Relaxed structures: Ni4Pt5Cu

In Ni4Pt5Cu, every Pt atom was replaced by Ru, Rh or Ag. Each began in the structure of Ni4Pt5Cu, and the atoms and the lattice relaxed within its symmetry.

Ni4Ru5Cu (P4/mmm), relaxed in PBEsol:
{"group": "P4/mmm", "cell": {"a": 2.566, "c": 18.289}, "sites": [["Cu", "1b", 0, 0, 0.5], ["Ni", "2g", 0, 0, 0.0989], ["Ni", "2g", 0, 0, 0.2976], ["Ru", "1c", 0.5, 0.5, 0], ["Ru", "2h", 0.5, 0.5, 0.1977], ["Ru", "2h", 0.5, 0.5, 0.395]]}

Ni4Rh5Cu (P4/mmm), relaxed in PBEsol:
{"group": "P4/mmm", "cell": {"a": 2.621, "c": 17.652}, "sites": [["Cu", "1b", 0, 0, 0.5], ["Ni", "2g", 0, 0, 0.0992], ["Ni", "2g", 0, 0, 0.2977], ["Rh", "1c", 0.5, 0.5, 0], ["Rh", "2h", 0.5, 0.5, 0.1984], ["Rh", "2h", 0.5, 0.5, 0.3955]]}

Ni4Ag5Cu (P4/mmm), spin-polarized, relaxed in PBEsol:
{"group": "P4/mmm", "cell": {"a": 2.714, "c": 18.411}, "sites": [["Ag", "1c", 0.5, 0.5, 0], ["Ag", "2h", 0.5, 0.5, 0.1991], ["Ag", "2h", 0.5, 0.5, 0.3981], ["Cu", "1b", 0, 0, 0.5], ["Ni", "2g", 0, 0, 0.0995], ["Ni", "2g", 0, 0, 0.2986]]}

Ni4Rh5Cu (P4/mmm), held on the lattice of Ni4Pt5Cu, relaxed in r2SCAN:
{"group": "P4/mmm", "cell": {"a": 2.72, "c": 17.833}, "sites": [["Cu", "1b", 0, 0, 0.5], ["Ni", "2g", 0, 0, 0.0988], ["Ni", "2g", 0, 0, 0.2967], ["Rh", "1c", 0.5, 0.5, 0], ["Rh", "2h", 0.5, 0.5, 0.1976], ["Rh", "2h", 0.5, 0.5, 0.3936]]}

Ni4Rh5Cu (P4/mmm), held on the lattice of Ni4Pt5Cu, relaxed in PBEsol:
{"group": "P4/mmm", "cell": {"a": 2.689, "c": 17.887}, "sites": [["Cu", "1b", 0, 0, 0.5], ["Ni", "2g", 0, 0, 0.099], ["Ni", "2g", 0, 0, 0.2971], ["Rh", "1c", 0.5, 0.5, 0], ["Rh", "2h", 0.5, 0.5, 0.1979], ["Rh", "2h", 0.5, 0.5, 0.3944]]}
